Computed properties of MgSn3N4 (Pm-3m)

This crystal was modelled from MgHf3N4 (Pm-3m) by replacing Hf by Sn.

How was it computed?
We optimised the atoms and lattice with plane-wave r2SCAN in our DFT code, keeping the symmetry. For comparison we relaxed it with the hybrid HSE06 (our DFT code) and PBEsol (our DFT code).

Computing times, on virtual CPUs of a shared AMD EPYC server
Method | k-points | One run
r2SCAN (our DFT code) | 9×9×9 | 26 s on 1 CPU
r2SCAN (VASP) | 9×9×9 | not given
PBEsol (our DFT code) | 9×9×9 | 20 s on 1 CPU
TM (VASP) | 9×9×9 | not given
rSCAN (VASP) | 9×9×9 | not given
HSE06 (our DFT code) | 7×7×7 | 40 s on 4 CPUs
HISS+SOC (our DFT code) | 7×7×7 | 1.7 min on 12 CPUs
One run is the wall time to compute the 8-atom cell from scratch, at fixed geometry with those k-points, plus any analysis of its bands, orbitals and charges, which differs between methods.

HSE06 tends to make a metal's bands too wide and its moments too large, so a GGA is often nearer to measurement. The density of states is a broadened average over interpolated bands, and can be 20% or more from the value at the Fermi level itself.

Where are the atoms?
data_MgSn3N4
_symmetry_space_group_name_H-M 'Pm-3m'
_symmetry_Int_Tables_number 221
_cell_length_a 4.671
_cell_length_b 4.671
_cell_length_c 4.671
_cell_angle_alpha 90
_cell_angle_beta 90
_cell_angle_gamma 90
loop_
_atom_site_label
_atom_site_fract_x
_atom_site_fract_y
_atom_site_fract_z
N1 0.5 0.5 0.5
N2 0 0 0.5
Mg1 0 0 0
Sn1 0 0.5 0.5

What does the calculation predict?
Property | r2SCAN | HSE06 | PBEsol
Formation energy (eV/atom) | 0.152 | 0.324 | 0.076
Volume per atom (Å³) | 12.74 | 12.62 | 12.69
Bulk modulus (GPa) | 168 | 174 | 163
Density of states at E_F (states/eV per atom) | 0.19 | 0.17 | 0.20
Shear modulus (GPa) | 98 | 95 | 94

It has no band gap in r2SCAN, and the states at the Fermi level are mainly N p and Sn s. It has none in HSE06 or HISS+SOC either. Local-orbital vdW-DF-cx in the program SIESTA disagrees on the formation energy, giving −0.134 eV/atom. BLYP in the program VASP disagrees on the volume per atom, giving 13.70 Å³.

What is known of its stability?
At 0 K, PBEsol finds no imaginary vibration at the zone centre, though the machine-learned potential PET-OMat-S finds it unstable, with imaginary vibration in a supercell of 64 atoms (down to 242i cm⁻¹). In r2SCAN it is unstable against its elements.